Relaxed structures: InGaAlN3

Biaxial strain was applied to InGaAlN3 in the (010) plane. Positive strain is tensile. Indices refer to the conventional cell of the ordered crystal (Cm). The atoms and the rest of the lattice relaxed, so that the only stress is the imposed one.

InGaAlN3 (Cm), -0.8% biaxial strain in the (010) plane, relaxed in r2SCAN (VASP):
{"group": "Cm", "cell": {"a": 10.763, "b": 3.264, "c": 4.592, "beta": 115.24}, "sites": [["Al", "2a", 0.003, 0, 0.0026], ["Ga", "2a", 0.1629, 0.5, 0.6635], ["In", "2a", 0.3342, 0, 0.3355], ["N", "2a", 0.0124, 0.5, 0.7942], ["N", "2a", 0.1505, 0, 0.4134], ["N", "2a", 0.3371, 0.5, 0.0409]]}

InGaAlN3 (Cm), -0.8% biaxial strain in the (010) plane, relaxed in PBEsol (Quantum ESPRESSO):
{"group": "Cm", "cell": {"a": 10.746, "b": 3.263, "c": 4.583, "beta": 115.24}, "sites": [["Al", "2a", 0.0029, 0, 0.0021], ["Ga", "2a", 0.1631, 0.5, 0.6633], ["In", "2a", 0.3341, 0, 0.3354], ["N", "2a", 0.0119, 0.5, 0.7921], ["N", "2a", 0.1514, 0, 0.4145], ["N", "2a", 0.3366, 0.5, 0.0427]]}

InGaAlN3 (Cm), +0.8% biaxial strain in the (010) plane, relaxed in r2SCAN (VASP):
{"group": "Cm", "cell": {"a": 10.936, "b": 3.234, "c": 4.666, "beta": 115.24}, "sites": [["Al", "2a", 0.0028, 0, 0.004], ["Ga", "2a", 0.1632, 0.5, 0.6655], ["In", "2a", 0.3341, 0, 0.3377], ["N", "2a", 0.0124, 0.5, 0.7918], ["N", "2a", 0.1505, 0, 0.4113], ["N", "2a", 0.3371, 0.5, 0.0397]]}

InGaAlN3 (Cm), +0.8% biaxial strain in the (010) plane, relaxed in PBEsol (Quantum ESPRESSO):
{"group": "Cm", "cell": {"a": 10.92, "b": 3.231, "c": 4.657, "beta": 115.24}, "sites": [["Al", "2a", 0.0027, 0, 0.0037], ["Ga", "2a", 0.1633, 0.5, 0.6655], ["In", "2a", 0.334, 0, 0.3378], ["N", "2a", 0.012, 0.5, 0.7895], ["N", "2a", 0.1514, 0, 0.4123], ["N", "2a", 0.3367, 0.5, 0.0413]]}

InGaAlN3 (Cm), +1.6% biaxial strain in the (010) plane, relaxed in r2SCAN (VASP):
{"group": "Cm", "cell": {"a": 11.023, "b": 3.22, "c": 4.703, "beta": 115.24}, "sites": [["Al", "2a", 0.0027, 0, 0.0046], ["Ga", "2a", 0.1632, 0.5, 0.6663], ["In", "2a", 0.334, 0, 0.3386], ["N", "2a", 0.0124, 0.5, 0.7908], ["N", "2a", 0.1504, 0, 0.4104], ["N", "2a", 0.3372, 0.5, 0.0392]]}

InGaAlN3 (Cm), +1.6% biaxial strain in the (010) plane, relaxed in PBEsol (Quantum ESPRESSO):
{"group": "Cm", "cell": {"a": 11.006, "b": 3.217, "c": 4.694, "beta": 115.24}, "sites": [["Al", "2a", 0.0026, 0, 0.0043], ["Ga", "2a", 0.1634, 0.5, 0.6663], ["In", "2a", 0.334, 0, 0.3387], ["N", "2a", 0.012, 0.5, 0.7885], ["N", "2a", 0.1514, 0, 0.4114], ["N", "2a", 0.3367, 0.5, 0.0408]]}

InGaAlN3 (Cm), +1.6% biaxial strain in the (010) plane, other dimensions held, relaxed in r2SCAN (VASP):
{"group": "Cm", "cell": {"a": 11.023, "b": 3.248, "c": 4.703, "beta": 115.24}, "sites": [["Al", "2a", 0.0028, 0, 0.0043], ["Ga", "2a", 0.1632, 0.5, 0.6658], ["In", "2a", 0.334, 0, 0.3375], ["N", "2a", 0.0123, 0.5, 0.7914], ["N", "2a", 0.1505, 0, 0.4111], ["N", "2a", 0.3372, 0.5, 0.0398]]}

InGaAlN3 (Cm), +1.6% biaxial strain in the (010) plane, other dimensions held, relaxed in PBEsol (Quantum ESPRESSO):
{"group": "Cm", "cell": {"a": 11.006, "b": 3.246, "c": 4.694, "beta": 115.24}, "sites": [["Al", "2a", 0.0026, 0, 0.0039], ["Ga", "2a", 0.1634, 0.5, 0.6659], ["In", "2a", 0.334, 0, 0.3375], ["N", "2a", 0.0119, 0.5, 0.7891], ["N", "2a", 0.1514, 0, 0.4121], ["N", "2a", 0.3367, 0.5, 0.0415]]}
